Monoclinic RuRhCoNi2 from first principles

This crystal was modelled from RuRhCo3 (Cm; itself made from Co by substitution) by replacing 66.7% of the Co by Ni in an ordered pattern.

We optimised the atoms and lattice with plane-wave r2SCAN in VASP, keeping the symmetry. For comparison we relaxed it with PBEsol (VASP) and the machine-learned potential PET-OMat-S.

Computing times, on virtual CPUs of a shared Intel Xeon server
Method | k-points | One run
r2SCAN (VASP) | 13×13×10 | not given
r2SCAN (GPAW) | 13×13×10 | 48 min on 8 CPUs
PBEsol (VASP) | 13×13×10 | not given
r2SCAN+rVV10 (VASP) | 13×13×10 | not given
PET-OMat-S | n/a | under 1 s on 1 CPU
One run is the wall time to compute the 5-atom cell from scratch, at fixed geometry with those k-points, plus any analysis of its bands, orbitals and charges, which differs between methods.

r2SCAN tends to overstate a metal's moments. Bulk RuRhCoNi2 was computed with parallel spins. At its relaxed geometry under PBEsol, one antiparallel start ends within 15 meV per magnetic atom, so the true order is left open. That test may not hold for r2SCAN, which finds much larger moments.

{"space_group": "Cm (No. 8)", "abc_angstrom": [8.027, 3.681, 5.671], "angles": [90, 133.63, 90], "sites": [["Ni", "2a", 0.9985, 0, 0.996], ["Ni", "2a", 0.1993, 0, 0.5948], ["Co", "2a", 0.7986, 0, 0.4037], ["Ru", "2a", 0.4032, 0, 0.2035], ["Rh", "2a", 0.6004, 0, 0.802]]}

Formation energy (eV/atom): r2SCAN gives 0.094, PBEsol gives 0.081, PET-OMat-S gives 0.082
Spin moment per atom (μB): r2SCAN gives 1.04, PBEsol gives 0.24
Volume per atom (Å³): r2SCAN gives 12.13, PBEsol gives 11.59, PET-OMat-S gives 12.07
Bulk modulus (GPa): PET-OMat-S gives 198

It has no band gap in r2SCAN.

At 0 K, PET-OMat-S finds no imaginary vibration in a supercell of 40 atoms. In r2SCAN it is unstable against its elements.